Relaxed structures: SiGe

In SiGe, one Si atom in 16 was replaced by Be, Ru or Rh. All runs used one cell of 32 atoms, in which the atoms and the lattice relaxed.

Be substituting for Si in SiGe (F-43m), 1 in 16, relaxed in r2SCAN (VASP):
{"group": "I-43m", "cell": {"a": 11.043}, "sites": [["Be", "2a", 0, 0, 0], ["Ge", "8c", 0.1172, 0.1172, 0.8828], ["Ge", "24g", 0.1254, 0.1254, 0.3741], ["Si", "6b", 0, 0, 0.5], ["Si", "24g", 0.0031, 0.2479, 0.7521]]}

Be substituting for Si in SiGe (F-43m), 1 in 16, relaxed in PBEsol (GPAW):
{"group": "I-43m", "cell": {"a": 11.064}, "sites": [["Be", "2a", 0, 0, 0], ["Ge", "8c", 0.1164, 0.1164, 0.8836], ["Ge", "24g", 0.1254, 0.1254, 0.3739], ["Si", "6b", 0, 0, 0.5], ["Si", "24g", 0.0034, 0.2478, 0.7522]]}

Ru substituting for Si in SiGe (F-43m), 1 in 16, relaxed in r2SCAN (VASP) (doubtful):
{"group": "I-43m", "cell": {"a": 11.084}, "sites": [["Ge", "8c", 0.124, 0.124, 0.876], ["Ge", "24g", 0.125, 0.3749, 0.6251], ["Ru", "2a", 0, 0, 0], ["Si", "6b", 0, 0, 0.5], ["Si", "24g", 0.0006, 0.25, 0.25]]}

Ru substituting for Si in SiGe (F-43m), 1 in 16, relaxed in PBEsol (GPAW):
{"group": "I-43m", "cell": {"a": 11.102}, "sites": [["Ge", "8c", 0.1229, 0.1229, 0.8771], ["Ge", "24g", 0.1251, 0.3748, 0.6252], ["Ru", "2a", 0, 0, 0], ["Si", "6b", 0, 0, 0.5], ["Si", "24g", 0.0006, 0.2498, 0.2498]]}

Rh substituting for Si in SiGe (F-43m), 1 in 16, spin-polarized, relaxed in r2SCAN (VASP):
{"group": "I-43m", "cell": {"a": 11.085}, "sites": [["Ge", "8c", 0.1244, 0.1244, 0.8756], ["Ge", "24g", 0.125, 0.125, 0.3748], ["Rh", "2a", 0, 0, 0], ["Si", "6b", 0, 0, 0.5], ["Si", "24g", 0.0005, 0.2498, 0.2498]]}

Rh substituting for Si in SiGe (F-43m), 1 in 16, spin-polarized, relaxed in PBEsol (GPAW):
{"group": "I-43m", "cell": {"a": 11.106}, "sites": [["Ge", "8c", 0.1233, 0.1233, 0.8767], ["Ge", "24g", 0.1251, 0.1251, 0.3747], ["Rh", "2a", 0, 0, 0], ["Si", "6b", 0, 0, 0.5], ["Si", "24g", 0.0004, 0.2496, 0.2496]]}
